Relaxed structures: PbSe

In PbSe, every Pb atom was replaced by Sr or Ba. Each began in the structure of PbSe, and the atoms and the lattice relaxed within its symmetry.

BaSe (Fm-3m), held on the lattice of PbSe, relaxed in r2SCAN (VASP):
{"group": "Fm-3m", "cell": {"a": 6.178}, "sites": [["Ba", "4a", 0, 0, 0], ["Se", "4b", 0, 0, 0.5]]}

BaSe (Fm-3m), held on the lattice of PbSe, relaxed in PBE (GPAW):
{"group": "Fm-3m", "cell": {"a": 6.208}, "sites": [["Ba", "4a", 0, 0, 0], ["Se", "4b", 0, 0, 0.5]]}
